Relaxed structures from a DFT study of Y on B's site in BN (P63/mmc)

They can include metastable forms and reference structures, such as a clean host or a free molecule. Learned potentials proposed many of the starting structures, and made any amorphous part.

A periodic cell (B47N48Y, charge -3, net moment 1 μB), relaxed in HSE06:
96
Lattice="3.7508 -6.4965 6.5286 -7.5016 0 6.5286 -5.001 -8.662 0" pbc="T T T"
Y -4.521 -7.557 0.448
N -6.33 -7.995 1.637
B -3.775 -5.021 1.719
N -1.263 -3.603 1.748
B -1.285 -5.059 1.771
N -3.76 -3.569 1.775
B -2.518 -2.875 1.793
B -0.013 -2.862 1.766
N -2.537 -1.452 1.807
B -1.291 -0.706 1.81
B -2.532 -7.286 1.938
N -2.522 -5.775 1.851
N -0.005 -1.431 1.879
B -3.708 -9.358 2.038
N -3.604 -8.033 2.663
B -3.74 -7.946 4.233
N -5.02 -7.206 4.686
N -2.509 -11.554 4.839
B -2.526 -10.103 4.823
N -3.76 -9.398 4.77
N -1.26 -9.381 4.838
B -6.239 -7.922 4.803
B -1.267 -7.923 4.84
N -2.492 -7.203 4.763
B -5.006 -5.795 4.805
B -2.5 -5.789 4.848
B -3.762 -12.274 4.888
N -5.01 -11.548 4.932
B -7.499 -10.096 4.908
B -4.991 -10.096 4.854
N -8.759 -9.377 4.902
N -6.257 -9.377 4.864
B -8.755 -7.931 4.878
N -7.512 -7.21 4.899
N -0.001 -7.216 4.917
B -7.504 -5.772 4.888
B 0.003 -5.767 4.918
N -6.259 -5.049 4.9
N -3.757 -5.05 4.857
N -1.252 -5.047 4.941
N 1.241 -5.047 4.897
B -6.255 -3.613 4.907
B -3.754 -3.615 4.914
B -1.252 -3.608 4.945
N -5.008 -2.882 4.929
N -2.507 -2.881 4.943
B -5.009 -1.437 4.9
N -1.232 -12.158 7.987
B -3.744 -13.741 8.148
N -6.251 -12.272 8.108
N -3.747 -12.27 8.089
B -7.497 -11.552 8.122
B -4.983 -11.556 8.105
B -2.472 -11.534 8.081
N -4.999 -10.104 8.118
B -6.244 -9.384 8.134
B -3.756 -9.368 8.135
N -6.25 -7.939 8.145
N -3.766 -7.924 8.127
B -5.013 -7.208 8.12
B -2.518 -7.207 8.117
N -5.019 -5.765 8.114
N -2.521 -5.766 8.087
B -1.264 -5.053 8.122
B -3.768 -5.048 8.094
N -3.752 -3.61 8.11
N -7.483 -10.116 8.161
N -2.518 -10.073 8.181
B -1.263 -9.366 8.22
N -1.274 -7.922 8.188
B -7.509 -7.226 8.227
B -0.019 -7.211 8.24
N -7.514 -5.772 8.237
N -0.035 -5.77 8.198
B -6.274 -5.043 8.185
N -6.26 -3.601 8.215
B -5 -2.88 8.204
N -9.973 -10.125 8.322
B -8.732 -9.393 8.289
N -8.719 -7.959 8.322
B -7.502 -14.427 11.106
N -8.751 -13.709 11.12
N -6.258 -13.706 11.306
B -8.762 -12.266 11.271
B -6.254 -12.26 11.332
N -7.501 -11.543 11.306
N -2.51 -7.21 11.337
N -5.006 -11.544 11.404
B -7.517 -10.098 11.37
B -5.01 -10.103 11.413
N -6.257 -9.386 11.408
N -3.755 -9.385 11.416
B -6.255 -7.938 11.406
B -3.766 -7.945 11.358
N -5.007 -7.236 11.356
B -4.986 -5.764 11.456

A periodic cell (B47N48Y, charge -2), relaxed in HSE06:
96
Lattice="3.7508 -6.4965 6.5286 -7.5016 0 6.5286 -5.001 -8.662 0" pbc="T T T"
B -1.267 -5.055 1.681
N -3.754 -3.584 1.739
N -1.254 -3.607 1.666
B -2.515 -2.891 1.706
B -0.003 -2.87 1.679
N -2.535 -1.467 1.732
N -6.399 -8.005 1.789
N -2.504 -5.781 1.806
N 0.005 -1.433 1.767
B -1.296 -0.725 1.791
B -3.688 -9.401 1.905
B -2.441 -7.253 1.925
B -3.788 -5.029 1.875
N -5.017 -5.658 2.042
N -3.579 -8.028 2.108
B -3.741 -12.248 4.798
N -2.523 -11.53 4.791
B -2.512 -10.116 4.835
N 1.255 -5.052 4.786
B -5.001 -1.452 4.847
N -5.011 -11.546 4.855
B -7.505 -10.106 4.901
B -5.006 -10.102 4.883
N -8.759 -9.384 4.877
N -6.261 -9.383 4.908
N -3.763 -9.38 4.89
N -1.251 -9.379 4.856
B -8.762 -7.936 4.853
B -6.255 -7.938 4.891
B -3.76 -7.94 4.879
B -1.251 -7.949 4.89
N -7.511 -7.218 4.891
N -5.009 -7.219 4.931
N -2.501 -7.218 4.928
N 0.004 -7.217 4.859
B -7.504 -5.774 4.874
B -5.003 -5.783 4.885
B -2.499 -5.78 4.926
B 0.008 -5.773 4.859
N -6.255 -5.055 4.921
N -3.75 -5.055 4.937
N -1.248 -5.054 4.912
B -6.252 -3.617 4.888
B -3.751 -3.617 4.921
B -1.249 -3.61 4.896
N -5.002 -2.892 4.901
N -2.504 -2.889 4.917
B -1.237 -12.269 5.103
Y -1.097 -13.762 7.06
N -6.254 -12.271 8.119
B -7.496 -11.552 8.131
N -7.483 -10.111 8.12
N -4.999 -10.103 8.123
B -6.24 -9.384 8.111
B -3.756 -9.368 8.136
N -6.232 -7.938 8.103
N -3.759 -7.925 8.102
B -4.999 -7.205 8.09
B -2.509 -7.215 8.113
N -5.014 -5.765 8.098
N -2.523 -5.774 8.103
B -3.762 -5.051 8.106
B -1.28 -5.05 8.14
B -6.264 -5.04 8.126
N -3.742 -3.619 8.107
N -3.759 -12.267 8.238
B -4.993 -11.553 8.153
N -9.958 -10.145 8.249
N -2.522 -10.068 8.219
B -8.725 -9.392 8.212
B -1.26 -9.378 8.211
N -8.686 -7.949 8.246
N -1.268 -7.935 8.157
B -7.474 -7.215 8.156
B -0.021 -7.22 8.209
N -7.504 -5.77 8.15
N -0.063 -5.778 8.215
N -6.254 -3.604 8.157
B -4.986 -2.904 8.181
B -3.802 -13.733 8.278
B -2.483 -11.521 8.34
N -8.751 -13.724 11.135
B -7.51 -14.444 11.154
N -7.479 -11.521 11.243
B -4.994 -5.779 11.18
N -6.262 -13.711 11.311
B -6.263 -12.243 11.284
N -4.996 -11.545 11.347
B -7.496 -10.113 11.303
N -6.242 -9.376 11.328
B -3.752 -7.953 11.299
B -6.25 -7.943 11.336
N -4.995 -7.226 11.269
N -2.501 -7.229 11.28
B -5.002 -10.105 11.352
N -3.747 -9.389 11.377

A periodic cell (B47N48Y, charge +2, net moment 2 μB), relaxed in DD-RSH-CAM:
96
Lattice="3.7508 -6.4965 6.5286 -7.5016 0 6.5286 -5.001 -8.662 0" pbc="T T T"
N -2.498 -5.77 1.428
B -3.743 -5.018 1.368
N -0.001 -1.46 1.411
B -1.267 -0.773 1.4
N -3.613 -8.021 1.467
B -1.241 -5.049 1.534
N -1.252 -3.612 1.529
B -2.499 -2.893 1.49
B 0.002 -2.908 1.518
N -2.515 -1.454 1.478
N -6.374 -8 1.556
Y -4.932 -7.129 2.985
B -3.751 -12.272 4.889
N -5.004 -11.546 4.932
N -2.502 -11.547 4.876
B -2.492 -10.111 4.932
N -8.75 -9.384 4.907
N -1.252 -9.384 4.889
B -8.759 -7.946 4.929
B -1.243 -7.947 4.926
N -0.005 -7.22 4.87
B 0 -5.777 4.888
N -1.255 -5.054 4.935
N 1.247 -5.052 4.868
B -6.252 -3.599 4.933
B -1.253 -3.608 4.931
N -5 -2.89 4.91
N -2.503 -2.888 4.925
B -5.003 -1.443 4.875
B -7.511 -10.11 4.957
B -5.004 -10.118 5.037
N -7.494 -7.22 5.04
N -2.512 -7.22 5.041
B -7.513 -5.769 5.019
B -2.491 -5.768 5.039
B -3.754 -3.599 4.957
N -6.252 -9.379 5.063
N -3.754 -9.378 5.051
N -6.247 -5.058 5.054
N -3.758 -5.059 5.062
B -6.281 -7.958 5.25
B -3.725 -7.96 5.263
N -5.003 -7.217 5.337
B -5.006 -5.739 5.282
N -1.263 -12.17 7.948
B -2.531 -11.506 7.94
B -11.23 -9.458 7.91
B -9.93 -7.204 7.914
B -3.822 -13.693 7.972
N -3.77 -12.258 7.998
N -9.985 -10.134 8.041
N -2.519 -10.078 8.045
N 0 -10.087 7.987
B -1.258 -9.372 8.047
B -5.023 -11.537 8.108
B -8.739 -9.395 8.088
B -3.767 -9.369 8.148
N -8.722 -7.945 8.052
N -1.257 -7.936 8.111
B -0.016 -7.219 8.058
N -7.503 -5.775 8.147
N -0.034 -5.773 8.058
B -1.278 -5.046 8.139
N -6.253 -3.615 8.132
B -4.995 -2.912 8.132
N -6.262 -12.269 8.153
B -7.507 -11.55 8.176
N -7.503 -10.108 8.164
N -5.009 -10.099 8.162
B -6.256 -9.383 8.192
N -6.248 -7.94 8.204
N -3.756 -7.931 8.194
B -7.483 -7.214 8.153
B -5.003 -7.213 8.224
B -2.505 -7.214 8.177
N -5.008 -5.773 8.214
N -2.513 -5.775 8.188
B -6.255 -5.053 8.184
B -3.757 -5.054 8.214
N -3.751 -3.617 8.187
N -8.751 -13.716 11.35
B -7.504 -14.437 11.364
N -6.247 -13.717 11.401
B -8.75 -12.275 11.373
B -6.251 -12.273 11.395
N -7.499 -11.551 11.377
N -4.996 -11.552 11.428
B -7.497 -10.108 11.38
B -5 -10.105 11.391
N -6.25 -9.386 11.369
N -3.747 -9.387 11.391
B -6.251 -7.943 11.371
B -3.751 -7.941 11.368
N -5.001 -7.219 11.369
N -2.498 -7.22 11.378
B -4.999 -5.774 11.362

A periodic cell (B47N48Y), relaxed in DD-RSH-CAM:
96
Lattice="3.7508 -6.4965 6.5286 -7.5016 0 6.5286 -5.001 -8.662 0" pbc="T T T"
N -3.595 -8.032 1.368
B -3.761 -5.003 1.441
B -1.299 -0.74 1.44
N -2.504 -5.779 1.523
N -3.749 -3.572 1.507
B -2.508 -2.884 1.536
N -2.534 -1.466 1.501
N 0 -1.441 1.519
B -1.257 -5.054 1.594
N -1.253 -3.609 1.588
B -0.002 -2.882 1.59
Y -4.985 -7.229 2.683
B -3.749 -12.272 4.893
N -5.004 -11.547 4.923
N -2.502 -11.547 4.882
B -7.511 -10.107 4.945
B -2.493 -10.112 4.928
N -8.752 -9.383 4.911
N -1.25 -9.384 4.898
B -8.761 -7.942 4.93
B -1.242 -7.945 4.927
N -0.001 -7.219 4.881
B 0.003 -5.775 4.894
N -1.253 -5.052 4.924
N 1.248 -5.051 4.872
B -6.252 -3.601 4.934
B -3.753 -3.601 4.948
B -1.252 -3.608 4.923
N -5.001 -2.888 4.915
N -2.503 -2.886 4.923
B -5.006 -1.441 4.89
B -5.002 -10.114 5
N -6.252 -9.381 5.022
N -3.752 -9.381 5.011
N -7.499 -7.218 5.012
N -2.502 -7.218 5.016
B -7.509 -5.77 4.994
B -2.493 -5.77 5.004
N -6.249 -5.053 5.02
N -3.752 -5.053 5.027
B -6.274 -7.951 5.146
B -3.73 -7.952 5.147
N -5.001 -7.218 5.178
B -5.002 -5.75 5.151
N -2.65 -14.509 7.928
N -1.264 -12.107 7.923
B -3.81 -13.737 7.981
B -2.512 -11.49 7.985
B -11.196 -9.421 7.967
B -9.944 -7.251 7.971
N -0.061 -5.779 8.049
N -3.76 -12.267 8.065
B -5.003 -11.551 8.142
N -9.961 -10.154 8.06
N -2.529 -10.053 8.062
B -8.729 -9.399 8.098
B -1.261 -9.366 8.069
N -8.691 -7.954 8.067
N -1.269 -7.931 8.12
B -0.022 -7.219 8.062
B -1.281 -5.055 8.136
B -4.986 -2.912 8.144
N -6.256 -12.275 8.164
B -7.496 -11.556 8.181
N -7.487 -10.116 8.171
N -5.002 -10.103 8.174
B -6.245 -9.39 8.19
B -3.766 -9.359 8.151
N -6.235 -7.944 8.194
N -3.763 -7.922 8.189
B -7.476 -7.221 8.155
B -5.004 -7.208 8.211
B -2.51 -7.212 8.171
N -7.503 -5.776 8.168
N -5.013 -5.769 8.204
N -2.524 -5.776 8.182
B -3.761 -5.056 8.206
B -6.263 -5.047 8.191
N -6.252 -3.61 8.162
N -3.741 -3.624 8.186
B -7.506 -14.435 11.408
N -8.752 -13.714 11.376
N -6.248 -13.715 11.407
B -8.75 -12.276 11.409
B -6.253 -12.273 11.412
N -7.499 -11.549 11.393
N -4.998 -11.55 11.436
B -7.498 -10.109 11.4
B -5 -10.105 11.41
N -6.249 -9.385 11.389
N -3.748 -9.385 11.41
B -6.248 -7.941 11.393
B -3.751 -7.938 11.393
N -5 -7.219 11.385
N -2.5 -7.219 11.391
B -4.998 -5.772 11.404

A periodic cell (B47N48Y, charge -1, net moment 1 μB), relaxed in DD-RSH-CAM:
96
Lattice="3.7508 -6.4965 6.5286 -7.5016 0 6.5286 -5.001 -8.662 0" pbc="T T T"
B -1.26 -5.055 1.681
N -1.251 -3.608 1.677
B -2.51 -2.887 1.723
B -0.002 -2.875 1.673
N -2.534 -1.468 1.745
N 0.005 -1.434 1.742
B -3.685 -9.413 1.848
N -6.403 -8.01 1.805
N -2.502 -5.781 1.77
B -3.773 -5.014 1.843
N -3.749 -3.577 1.76
B -1.3 -0.732 1.795
B -2.436 -7.254 1.862
N -5.014 -5.631 1.916
N -3.584 -8.03 1.966
B -3.752 -12.255 4.797
N -2.522 -11.534 4.783
B -2.51 -10.106 4.845
N 1.254 -5.053 4.776
B -4.996 -1.452 4.846
N -5.008 -11.547 4.864
B -7.502 -10.106 4.901
B -5.005 -10.102 4.888
N -8.756 -9.384 4.875
N -6.257 -9.382 4.909
N -3.758 -9.381 4.892
N -1.25 -9.382 4.867
B -8.752 -7.939 4.85
B -6.251 -7.937 4.893
B -3.758 -7.938 4.889
B -1.253 -7.944 4.889
N -7.507 -7.217 4.891
N -5.005 -7.217 4.929
N -2.5 -7.218 4.917
N 0.003 -7.218 4.864
B -7.5 -5.774 4.878
B -5.001 -5.78 4.899
B -2.499 -5.778 4.917
B 0.001 -5.775 4.854
N -6.252 -5.053 4.911
N -3.748 -5.054 4.928
N -1.247 -5.052 4.903
B -6.25 -3.614 4.884
B -3.75 -3.614 4.915
B -1.251 -3.608 4.896
N -5.001 -2.89 4.897
N -2.503 -2.887 4.916
Y -1.17 -13.739 7.062
N -6.253 -12.273 8.134
B -7.495 -11.555 8.132
N -7.481 -10.115 8.14
N -5 -10.104 8.143
B -6.24 -9.385 8.131
N -6.229 -7.94 8.124
N -3.759 -7.923 8.123
B -4.998 -7.207 8.105
B -2.509 -7.215 8.133
N -5.014 -5.767 8.108
N -2.523 -5.776 8.118
B -3.761 -5.055 8.107
B -6.263 -5.044 8.131
N -3.741 -3.624 8.112
N -3.758 -12.269 8.241
B -4.995 -11.552 8.166
N -2.527 -10.058 8.249
B -8.722 -9.397 8.223
B -3.762 -9.362 8.163
B -1.26 -9.372 8.24
N -1.268 -7.934 8.183
B -7.469 -7.219 8.174
B -0.022 -7.22 8.23
N -7.502 -5.773 8.16
N -0.063 -5.779 8.233
B -1.281 -5.052 8.155
N -6.252 -3.607 8.156
B -4.983 -2.91 8.174
B -3.806 -13.737 8.295
B -2.498 -11.502 8.331
N -9.954 -10.152 8.254
N -8.682 -7.953 8.261
N -8.753 -13.734 11.135
B -7.496 -14.45 11.158
B -5.009 -5.786 11.17
N -6.259 -13.715 11.306
B -6.252 -12.253 11.304
N -7.48 -11.531 11.283
B -7.498 -10.106 11.346
B -3.751 -7.951 11.3
N -5 -7.225 11.274
N -2.499 -7.225 11.282
B -8.75 -12.265 11.438
N -4.997 -11.546 11.367
B -5 -10.105 11.371
N -6.245 -9.38 11.364
N -3.748 -9.384 11.378
B -6.255 -7.945 11.35

A periodic cell (B47N48Y, charge -2, net moment 2 μB), relaxed in DD-RSH-CAM:
96
Lattice="3.7508 -6.4965 6.5286 -7.5016 0 6.5286 -5.001 -8.662 0" pbc="T T T"
B -1.261 -5.057 1.679
N -3.749 -3.576 1.743
N -1.253 -3.608 1.669
B -2.51 -2.881 1.709
B -0.001 -2.877 1.677
N -2.527 -1.462 1.736
N -2.503 -5.779 1.769
B -3.776 -5.015 1.843
N 0.003 -1.44 1.763
B -1.294 -0.719 1.84
B -3.691 -9.409 1.853
B -2.45 -7.256 1.854
N -5.015 -5.629 1.946
N -6.384 -8.001 1.953
N -3.591 -8.033 1.972
B -3.764 -12.264 4.77
N -5.018 -11.54 4.844
N -2.525 -11.538 4.765
B -2.51 -10.113 4.828
N 0.002 -7.219 4.847
B 0.004 -5.766 4.821
N 1.229 -5.04 4.755
B -7.507 -10.1 4.897
B -5.007 -10.1 4.874
N -8.757 -9.38 4.877
N -6.258 -9.382 4.907
N -3.758 -9.381 4.88
N -1.25 -9.385 4.852
B -8.752 -7.932 4.857
B -6.248 -7.936 4.877
B -3.754 -7.939 4.871
B -1.246 -7.943 4.871
N -7.501 -7.216 4.899
N -5 -7.218 4.919
N -2.499 -7.218 4.9
B -7.496 -5.775 4.879
B -4.998 -5.782 4.884
B -2.5 -5.776 4.893
N -6.248 -5.055 4.906
N -3.749 -5.052 4.913
N -1.256 -5.05 4.871
B -6.248 -3.616 4.875
B -3.751 -3.611 4.905
B -1.255 -3.607 4.875
N -5 -2.89 4.89
N -2.505 -2.883 4.907
B -5.006 -1.445 4.853
Y -1.203 -13.745 7.045
N -6.253 -12.274 8.14
B -7.494 -11.556 8.136
N -7.487 -10.114 8.136
N -5 -10.103 8.144
B -6.243 -9.388 8.129
N -6.235 -7.942 8.119
N -3.762 -7.926 8.121
B -5.002 -7.208 8.116
B -2.513 -7.211 8.129
N -5.009 -5.77 8.109
N -2.516 -5.774 8.109
B -3.758 -5.058 8.12
B -6.258 -5.049 8.14
N -3.74 -3.624 8.117
B -4.993 -11.554 8.176
N -9.961 -10.152 8.24
N -2.524 -10.059 8.25
B -8.73 -9.397 8.212
B -3.759 -9.364 8.166
B -1.259 -9.367 8.231
N -8.692 -7.952 8.244
N -1.27 -7.929 8.168
B -7.476 -7.221 8.167
B -0.018 -7.219 8.224
N -7.501 -5.775 8.156
N -0.051 -5.779 8.239
B -1.27 -5.056 8.157
N -6.25 -3.61 8.152
B -4.983 -2.909 8.172
N -3.757 -12.268 8.27
B -3.787 -13.743 8.352
B -2.495 -11.504 8.352
N -8.732 -13.727 11.122
B -7.501 -14.436 11.189
N -6.242 -13.707 11.316
B -6.246 -12.257 11.309
N -7.48 -11.534 11.279
B -7.494 -10.111 11.33
N -6.245 -9.387 11.341
B -3.759 -7.953 11.301
B -6.242 -7.945 11.326
N -5.001 -7.246 11.27
N -2.501 -7.231 11.305
B -8.751 -12.274 11.405
N -4.991 -11.548 11.369
B -4.999 -10.107 11.358
N -3.745 -9.394 11.364
B -4.998 -5.776 11.396

A periodic cell (B47N48Y, charge -3, net moment 1 μB), relaxed in DD-RSH-CAM:
96
Lattice="3.7508 -6.4965 6.5286 -7.5016 0 6.5286 -5.001 -8.662 0" pbc="T T T"
Y -4.639 -7.553 0.587
N -4.995 -5.651 1.538
B -1.279 -5.061 1.738
B -3.768 -5.02 1.71
N -3.755 -3.571 1.713
N -1.259 -3.6 1.712
B -2.515 -2.878 1.737
B -0.008 -2.854 1.743
N -2.518 -5.775 1.813
N -2.542 -1.459 1.769
N -6.366 -7.993 1.878
B -2.537 -7.301 1.931
N -0.007 -1.421 1.861
B -1.302 -0.717 1.879
B -3.683 -9.337 2
N -3.587 -8.035 2.703
B -3.729 -7.949 4.245
N -5.015 -7.207 4.703
N -2.504 -11.557 4.837
B -4.986 -10.096 4.847
B -2.525 -10.102 4.824
N -6.255 -9.379 4.849
N -3.755 -9.4 4.789
N -1.256 -9.381 4.835
B -8.75 -7.933 4.841
B -6.234 -7.922 4.783
B -1.264 -7.92 4.845
N -2.486 -7.202 4.788
B -5.006 -5.798 4.79
B -2.499 -5.789 4.84
N -3.756 -5.049 4.837
B -3.765 -12.277 4.873
N -5.011 -11.548 4.909
B -7.496 -10.097 4.882
N -8.759 -9.378 4.869
N -7.511 -7.212 4.868
N 0.003 -7.215 4.909
B -7.503 -5.774 4.854
B 0 -5.764 4.9
N -6.259 -5.048 4.866
N -1.254 -5.044 4.916
N 1.232 -5.043 4.886
B -6.256 -3.613 4.866
B -3.755 -3.616 4.881
B -1.252 -3.608 4.916
N -5.009 -2.88 4.886
N -2.508 -2.881 4.911
B -5.007 -1.436 4.865
N -6.249 -12.275 8.125
B -7.492 -11.554 8.141
B -4.987 -11.553 8.129
B -2.482 -11.526 8.13
N -4.995 -10.102 8.123
B -6.239 -9.384 8.141
B -3.755 -9.364 8.132
N -3.767 -7.923 8.128
B -5.014 -7.207 8.129
B -2.519 -7.209 8.116
N -5.014 -5.765 8.13
N -2.522 -5.769 8.113
B -1.267 -5.055 8.134
B -3.766 -5.046 8.118
N -3.746 -3.612 8.14
N -3.753 -12.266 8.153
N -7.472 -10.12 8.176
N -2.519 -10.069 8.172
B -1.26 -9.367 8.185
N -6.248 -7.939 8.15
N -1.277 -7.926 8.16
B -7.509 -7.229 8.228
B -0.022 -7.216 8.218
N -7.508 -5.773 8.221
N -0.044 -5.775 8.201
B -6.269 -5.04 8.187
N -6.255 -3.598 8.213
B -4.992 -2.876 8.231
B -3.764 -13.737 8.251
B -8.719 -9.398 8.308
N -8.713 -7.965 8.333
N -9.95 -10.133 8.357
B -7.497 -14.425 11.146
N -8.737 -13.705 11.2
N -6.254 -13.707 11.27
B -8.759 -12.259 11.264
B -6.254 -12.261 11.307
N -7.503 -11.543 11.298
B -3.771 -7.945 11.332
N -5.006 -7.241 11.348
N -2.51 -7.205 11.318
N -5.007 -11.546 11.371
B -7.516 -10.094 11.354
B -5.011 -10.105 11.377
N -6.257 -9.387 11.377
N -3.756 -9.386 11.372
B -6.252 -7.937 11.385
B -4.995 -5.77 11.545

A periodic cell (B47N48Y, charge +1, net moment 1 μB), relaxed in DD-RSH-CAM:
96
Lattice="3.7508 -6.4965 6.5286 -7.5016 0 6.5286 -5.001 -8.662 0" pbc="T T T"
N -3.641 -8.038 1.404
B -3.773 -5.016 1.449
N 0.009 -1.465 1.443
B -1.255 -0.792 1.377
N -2.524 -5.791 1.541
N -3.751 -3.578 1.494
B -2.504 -2.895 1.525
B -0.002 -2.909 1.55
N -2.512 -1.456 1.485
B -1.267 -5.067 1.596
N -1.258 -3.62 1.571
Y -4.883 -7.173 2.837
B -3.751 -12.27 4.888
N -5.005 -11.546 4.923
N -2.503 -11.547 4.877
B -7.512 -10.108 4.943
B -2.494 -10.111 4.932
N -8.751 -9.383 4.902
N -1.251 -9.385 4.898
B -8.761 -7.943 4.927
B -1.243 -7.948 4.928
N -0.004 -7.219 4.878
B -0.001 -5.776 4.889
N -1.255 -5.053 4.93
N 1.247 -5.052 4.872
B -6.253 -3.601 4.938
B -1.254 -3.608 4.923
N -5.002 -2.888 4.913
N -2.504 -2.886 4.92
B -5.005 -1.441 4.881
B -5.003 -10.115 5.013
N -6.252 -9.379 5.029
N -3.753 -9.38 5.037
N -7.497 -7.219 5.02
N -2.507 -7.221 5.035
B -7.51 -5.769 5.008
B -2.495 -5.77 5.022
N -6.249 -5.055 5.047
N -3.756 -5.055 5.047
B -3.755 -3.599 4.952
B -6.278 -7.953 5.192
B -3.728 -7.957 5.214
B -5.005 -5.746 5.216
N -5.002 -7.219 5.259
B -3.829 -13.672 7.932
B -11.194 -9.433 7.949
N -2.663 -14.519 7.986
N -3.766 -12.244 8.002
N -1.286 -12.136 7.974
B -2.514 -11.474 7.98
N -9.966 -10.158 8.042
B -9.967 -7.26 7.972
N -0.037 -5.763 8.047
B -5.016 -11.531 8.11
N -2.524 -10.046 8.055
B -8.735 -9.401 8.086
B -3.766 -9.353 8.144
B -1.255 -9.36 8.064
N -8.712 -7.957 8.05
N -1.252 -7.921 8.114
B -7.489 -7.225 8.149
B -0.01 -7.211 8.054
B -1.279 -5.039 8.14
N -6.255 -3.621 8.146
B -4.99 -2.918 8.13
N -6.257 -12.265 8.153
B -7.504 -11.551 8.174
N -7.492 -10.113 8.162
N -5.006 -10.093 8.161
B -6.252 -9.382 8.185
N -6.243 -7.939 8.193
N -3.756 -7.918 8.188
B -5.004 -7.209 8.216
B -2.502 -7.206 8.173
N -7.512 -5.781 8.167
N -5.013 -5.772 8.209
N -2.513 -5.771 8.187
B -6.265 -5.056 8.189
B -3.759 -5.056 8.209
N -3.745 -3.625 8.183
B -7.505 -14.436 11.389
N -8.753 -13.715 11.364
N -6.249 -13.716 11.401
B -8.751 -12.275 11.392
B -6.253 -12.273 11.405
N -7.5 -11.551 11.386
N -4.998 -11.551 11.436
B -7.498 -10.11 11.393
B -5 -10.106 11.404
N -6.25 -9.385 11.381
N -3.748 -9.386 11.403
B -6.251 -7.943 11.381
B -3.75 -7.94 11.38
N -5.002 -7.219 11.38
N -2.5 -7.22 11.379
B -4.999 -5.773 11.376

A periodic cell (B47N48Y, charge -4), relaxed in DD-RSH-CAM:
96
Lattice="3.7508 -6.4965 6.5286 -7.5016 0 6.5286 -5.001 -8.662 0" pbc="T T T"
Y -4.46 -7.53 0.373
N -4.982 -5.659 1.549
N -6.339 -8.012 1.574
B -1.279 -5.054 1.807
B -3.779 -5.018 1.776
N -3.762 -3.565 1.798
N -1.264 -3.604 1.774
B -2.519 -2.877 1.803
B -0.014 -2.864 1.803
N -2.545 -1.457 1.798
B -1.293 -0.715 1.784
B -3.731 -9.336 1.934
N -2.511 -5.758 1.901
N -0.021 -1.448 1.9
B -2.53 -7.261 1.952
N -3.589 -8.039 2.618
B -3.739 -7.95 4.18
N -3.762 -9.398 4.734
N -5.023 -7.207 4.654
N -2.491 -7.202 4.726
B -4.991 -10.095 4.822
B -2.528 -10.109 4.81
N -6.262 -9.376 4.841
N -1.26 -9.38 4.824
B -6.242 -7.921 4.777
B -1.266 -7.926 4.811
B -5.008 -5.797 4.782
B -2.499 -5.789 4.821
N -3.759 -5.05 4.845
B -3.755 -12.269 4.9
N -2.513 -11.551 4.877
N -5.012 -11.547 4.92
B -7.504 -10.094 4.891
N -8.763 -9.376 4.893
B -8.766 -7.926 4.881
N -7.516 -7.21 4.89
N 0 -7.215 4.885
B -7.505 -5.772 4.882
B 0.008 -5.765 4.902
N -6.259 -5.05 4.896
N -1.252 -5.046 4.923
N 1.244 -5.048 4.899
B -6.257 -3.614 4.91
B -3.758 -3.615 4.907
B -1.252 -3.607 4.928
N -5.011 -2.883 4.933
N -2.51 -2.881 4.93
B -5.017 -1.434 4.906
B -3.742 -13.75 8.125
N -6.25 -12.272 8.117
N -3.747 -12.273 8.1
B -7.496 -11.552 8.142
B -4.981 -11.56 8.116
B -2.465 -11.538 8.122
N -4.999 -10.106 8.135
B -6.245 -9.386 8.15
N -3.767 -7.926 8.143
B -5.013 -7.209 8.145
B -2.521 -7.206 8.128
N -5.014 -5.768 8.139
N -2.521 -5.767 8.082
B -1.264 -5.055 8.122
B -3.765 -5.046 8.117
N -3.749 -3.611 8.133
N -7.485 -10.114 8.169
N -2.519 -10.071 8.203
B -3.755 -9.37 8.152
B -1.265 -9.365 8.235
N -6.25 -7.94 8.164
N -1.28 -7.923 8.194
B -7.511 -7.225 8.241
B -0.024 -7.214 8.234
N -0.04 -5.776 8.189
B -6.269 -5.042 8.218
N -6.256 -3.605 8.248
B -4.998 -2.877 8.232
N -9.973 -10.126 8.307
B -8.74 -9.392 8.281
N -8.723 -7.952 8.313
N -7.508 -5.772 8.266
B -7.514 -14.43 11.07
N -8.757 -13.712 11.085
N -6.267 -13.705 11.312
B -6.257 -12.256 11.345
N -7.492 -11.535 11.318
N -5.004 -7.237 11.343
N -2.513 -7.211 11.322
B -8.752 -12.292 11.399
N -5.003 -11.543 11.406
B -7.514 -10.103 11.357
B -5.011 -10.102 11.413
N -6.254 -9.383 11.397
N -3.755 -9.387 11.424
B -6.25 -7.936 11.389
B -3.764 -7.945 11.362
B -4.975 -5.765 11.436
